Rh3Cu7 (C2/m)

The starting structure is a calculated one from the Alexandria database (agm003291168).

Structure relaxed by r2SCAN in our DFT code. Also run on that structure: the hybrid HSE06 (our DFT code). Relaxed separately: PBEsol (our DFT code) and the machine-learned potential PET-OMat-S.

Computing times, on virtual CPUs of a shared AMD EPYC server
Method | k-points | One run
r2SCAN (our DFT code) | 9×9×7 | 94 s on 2 CPUs
r2SCAN (VASP) | 9×9×7 | not given
PBEsol (our DFT code) | 9×9×7 | 1.8 min on 1 CPU
r2SCAN+SOC (our DFT code) | 9×9×7 | 1.9 min on 6 CPUs
HSE06 (our DFT code) | 9×9×7 | 74 s on 16 CPUs
HSEsol (our DFT code) | 9×9×7 | 1.9 min on 16 CPUs
PET-OMat-S | n/a | under 1 s on 1 CPU
One run is the wall time to compute the 10-atom cell from scratch, at fixed geometry with those k-points, plus any analysis of its bands, orbitals and charges, which differs between methods.

HSE06 tends to make a metal's bands too wide and its moments too large, so a GGA is often nearer to measurement. The density of states is a broadened average over interpolated bands, and can be 20% or more from the value at the Fermi level itself.

Formation energy (eV/atom): r2SCAN gives 0.054, PBEsol gives 0.073, PET-OMat-S gives 0.059
Volume per atom (Å³): r2SCAN gives 12.26, PBEsol gives 12.10, PET-OMat-S gives 12.62
Bulk modulus (GPa): PBEsol gives 201, PET-OMat-S gives 170
Density of states at E_F (states/eV per atom): r2SCAN gives 0.88, HSE06 gives 0.50, PBEsol gives 0.95
Shear modulus (GPa): PBEsol gives 60, PET-OMat-S gives 51
Debye temperature from elasticity (K): PBEsol gives 352, PET-OMat-S gives 327
Highest phonon at Γ (cm⁻¹): PBEsol gives 262, PET-OMat-S gives 248

It has no band gap in r2SCAN, and the states at the Fermi level are mainly Rh d and Cu d. It has none in HSE06 or HSEsol either.

At 0 K, PBEsol finds no imaginary vibration at the zone centre. In r2SCAN it is unstable against its elements.

The crystal is monoclinic, C2/m (No. 12), with a = 13.186 Å, b = 3.668 Å, c = 5.175 Å, β = 101.5°. Its sites are Cu 2c (0, 0, 1/2), 4i (0.1996, 0, 0.098), 4i (0.3999, 0, 0.194), 4i (0.5982, 0, 0.302); Rh 2a (0, 0, 0), 4i (0.1976, 0, 0.601).